HRhSe2 (Pmn21)

This crystal was modelled from HRhS2 (Pmn21) by replacing S by Se.

The geometry is from r2SCAN+D3(BJ) (our DFT code, 500 eV cutoff) under symmetry constraints. Single-point runs followed with mTASK (VASP). Values from the hybrid HSE06+D3(BJ) (our DFT code) and rVV10 (our DFT code) follow a separate relaxation.

Computing times, on virtual CPUs of a shared AMD EPYC server
Method | k-points | One run
r2SCAN+D3(BJ) (our DFT code) | 10×5×7 | 2 min on 1 CPU
rVV10 (our DFT code) | 10×5×7 | 64 s on 1 CPU
r2SCAN (our DFT code) | 10×5×7 | 76 s on 1 CPU
mTASK (VASP) | 10×5×7 | not given
HSE12 (VASP) | 5×3×4 | not given
HSE06+D3(BJ) (our DFT code) | 10×5×7 | 2.1 min on 8 CPUs
PBEsol+DMFT (w2dynamics) | 10×8×4 | not given
One run is the wall time to compute the 8-atom cell from scratch, at fixed geometry with those k-points, plus any analysis of its bands, orbitals and charges, which differs between methods. DMFT's k-points and times are for primitive cells, which can have fewer atoms, and one run covers its bands and all the iterations of its loop.

HSE06+D3(BJ) (our DFT code): In tests on layered crystals, this functional made a layer's own lattice about 1% too small, and put the layers about 3% too close. mTASK is a more strongly nonlocal form of the meta-GGA TASK, made for the gaps of low-dimensional materials.

Band gap (eV): r2SCAN+D3(BJ) gives 0.17, HSE06+D3(BJ) gives 0.74, rVV10 gives 0.00, mTASK gives 0.35
Formation energy (eV/atom): r2SCAN+D3(BJ) gives −0.305, HSE06+D3(BJ) gives −0.382, rVV10 gives −0.194
Volume per atom (Å³): r2SCAN+D3(BJ) gives 18.09, HSE06+D3(BJ) gives 17.12, rVV10 gives 18.94
Bulk modulus (GPa): HSE06+D3(BJ) gives 46, rVV10 gives 37
Harmonic-mean electron mass (m_e): HSE06+D3(BJ) gives 0.466
Harmonic-mean hole mass (m_e): mTASK gives 0.78
Shear modulus (GPa): HSE06+D3(BJ) gives 32, rVV10 gives 22
Highest TO phonon at Γ (cm⁻¹): r2SCAN+D3(BJ) gives 2321, HSE06+D3(BJ) gives 2375, rVV10 gives 2178

The hybrid HSE12 in the program VASP disagrees on the band gap, giving 1.02 eV. Dynamical mean-field theory (PBEsol+DMFT in w2dynamics; U = 4.5 eV and J = 0.67 eV on Rh d; a static U of 3 eV on Se p) describes the paramagnet at 600 K. Such results depend on U and J, and some true Mott insulators stay metals. The paramagnet is a semimetal, or has a gap too narrow to survive at this temperature. It has no large unscreened d moment.

At 0 K, r2SCAN+D3(BJ) finds no imaginary vibration at the zone centre.

Orthorhombic, Pmn21 (No. 31), with a = 3.710 Å, b = 8.006 Å, c = 4.872 Å
H 2a (0, 0.614, 0.791)
Se 2a (0, 0.069, 0.481), 2a (0, 0.654, 0.496)
Rh 2a (0, 0.137, 0.988)

Rh has 6 Se at 2.46 to 2.53 Å.